Relaxed structures: Ti6CoGa2

In Ti6CoGa2, every Co atom was replaced by Fe, Cu, Ru or Ir. Each began in the structure of Ti6CoGa2, and the atoms and the lattice relaxed within its symmetry.

Ti6CoGa2 (P-62m), relaxed in PBEsol:
{"group": "P-62m", "cell": {"a": 7.243, "c": 3.053}, "sites": [["Co", "1a", 0, 0, 0], ["Ga", "2d", "1/3", "2/3", 0.5], ["Ti", "3f", 0, 0.6046, 0], ["Ti", "3g", 0, 0.2534, 0.5]]}

Ti6CoGa2 (P-62m), relaxed in r2SCAN+rVV10:
{"group": "P-62m", "cell": {"a": 7.276, "c": 3.076}, "sites": [["Co", "1a", 0, 0, 0], ["Ga", "2d", "1/3", "2/3", 0.5], ["Ti", "3f", 0, 0.604, 0], ["Ti", "3g", 0, 0.2517, 0.5]]}

Ti6CoGa2 (P-62m), relaxed in HSE06:
{"group": "P-62m", "cell": {"a": 7.33, "c": 3.038}, "sites": [["Co", "1a", 0, 0, 0], ["Ga", "2d", "1/3", "2/3", 0.5], ["Ti", "3f", 0, 0.6041, 0], ["Ti", "3g", 0, 0.2492, 0.5]]}

Ti6FeGa2 (P-62m), relaxed in PBEsol:
{"group": "P-62m", "cell": {"a": 7.263, "c": 3.036}, "sites": [["Fe", "1a", 0, 0, 0], ["Ga", "2d", "1/3", "2/3", 0.5], ["Ti", "3f", 0, 0.6085, 0], ["Ti", "3g", 0, 0.2526, 0.5]]}

Ti6FeGa2 (P-62m), relaxed in r2SCAN+rVV10:
{"group": "P-62m", "cell": {"a": 7.306, "c": 3.051}, "sites": [["Fe", "1a", 0, 0, 0], ["Ga", "2d", "1/3", "2/3", 0.5], ["Ti", "3f", 0, 0.608, 0], ["Ti", "3g", 0, 0.2517, 0.5]]}

Ti6FeGa2 (P-62m), relaxed in HSE06:
{"group": "P-62m", "cell": {"a": 7.357, "c": 3.024}, "sites": [["Fe", "1a", 0, 0, 0], ["Ga", "2d", "1/3", "2/3", 0.5], ["Ti", "3f", 0, 0.6094, 0], ["Ti", "3g", 0, 0.2487, 0.5]]}

Ti6CuGa2 (P-62m), relaxed in r2SCAN+rVV10:
{"group": "P-62m", "cell": {"a": 7.274, "c": 3.13}, "sites": [["Cu", "1a", 0, 0, 0], ["Ga", "2d", "1/3", "2/3", 0.5], ["Ti", "3f", 0, 0.6041, 0], ["Ti", "3g", 0, 0.2658, 0.5]]}

Ti6CuGa2 (P-62m), relaxed in HSE06:
{"group": "P-62m", "cell": {"a": 7.301, "c": 3.119}, "sites": [["Cu", "1a", 0, 0, 0], ["Ga", "2d", "1/3", "2/3", 0.5], ["Ti", "3f", 0, 0.6044, 0], ["Ti", "3g", 0, 0.2676, 0.5]]}

Ti6RuGa2 (P-62m), relaxed in PBEsol:
{"group": "P-62m", "cell": {"a": 7.361, "c": 3.046}, "sites": [["Ga", "2d", "1/3", "2/3", 0.5], ["Ru", "1a", 0, 0, 0], ["Ti", "3f", 0, 0.6045, 0], ["Ti", "3g", 0, 0.2685, 0.5]]}

Ti6RuGa2 (P-62m), relaxed in r2SCAN+rVV10:
{"group": "P-62m", "cell": {"a": 7.398, "c": 3.066}, "sites": [["Ga", "2d", "1/3", "2/3", 0.5], ["Ru", "1a", 0, 0, 0], ["Ti", "3f", 0, 0.6038, 0], ["Ti", "3g", 0, 0.267, 0.5]]}

Ti6RuGa2 (P-62m), relaxed in HSE06:
{"group": "P-62m", "cell": {"a": 7.447, "c": 3.04}, "sites": [["Ga", "2d", "1/3", "2/3", 0.5], ["Ru", "1a", 0, 0, 0], ["Ti", "3f", 0, 0.6059, 0], ["Ti", "3g", 0, 0.2656, 0.5]]}

Ti6IrGa2 (P-62m), relaxed in PBEsol:
{"group": "P-62m", "cell": {"a": 7.382, "c": 3.049}, "sites": [["Ga", "2d", "1/3", "2/3", 0.5], ["Ir", "1a", 0, 0, 0], ["Ti", "3f", 0, 0.6042, 0], ["Ti", "3g", 0, 0.2731, 0.5]]}

Ti6IrGa2 (P-62m), relaxed in r2SCAN+rVV10:
{"group": "P-62m", "cell": {"a": 7.413, "c": 3.074}, "sites": [["Ga", "2d", "1/3", "2/3", 0.5], ["Ir", "1a", 0, 0, 0], ["Ti", "3f", 0, 0.6035, 0], ["Ti", "3g", 0, 0.2711, 0.5]]}

Ti6IrGa2 (P-62m), relaxed in HSE06:
{"group": "P-62m", "cell": {"a": 7.451, "c": 3.05}, "sites": [["Ga", "2d", "1/3", "2/3", 0.5], ["Ir", "1a", 0, 0, 0], ["Ti", "3f", 0, 0.6051, 0], ["Ti", "3g", 0, 0.2706, 0.5]]}
